Computed properties of NbW3 (Cmmm)

The starting structure is that of W (Im-3m), with 1/4 of the W replaced by Nb in one ordered arrangement.

We optimised the atoms and lattice with plane-wave PBEsol in GPAW, keeping the symmetry. For comparison we relaxed it with the machine-learned potential PET-MAD-S 1.6.

Computing times, on virtual CPUs of a shared server
Method | k-points | One run
PBEsol (GPAW) | 15×15×4 | 3.3 min on 2 CPUs
PET-MAD-S 1.6 | n/a | under 1 s on 1 CPU
One run is the wall time to compute the 4-atom cell from scratch, at fixed geometry with those k-points, plus any analysis of its bands, orbitals and charges, which differs between methods.

The density of states is a broadened average over interpolated bands, and can be 20% or more from the value at the Fermi level itself. The Fermi velocity is from interpolated bands, which at times puts it 10 to 20% too low.

Orthorhombic, Cmmm (No. 65), with a = 3.174 Å, b = 4.489 Å, c = 9.015 Å
Nb 2a (0, 0, 0)
W 4l (0, 1/2, 0.255), 2d (0, 0, 1/2)

Property | PBEsol | PET-MAD-S 1.6
Formation energy (eV/atom) | −0.049 | −0.027
Volume per atom (Å³) | 16.06 | 16.45
Bulk modulus (GPa) | 285 | 199
Density of states at E_F (states/eV per atom) | 0.41 | n/a
Shear modulus (GPa) | 130 | 100
Debye temperature from elasticity (K) | 369 | 323
Highest phonon at Γ (cm⁻¹) | 231 | 201
Mean Fermi velocity (10⁵ m/s) | 7.5 | n/a

It has no band gap in PBEsol, and the states at the Fermi level are mainly W d.

At 0 K, PBEsol finds no imaginary vibration at the zone centre.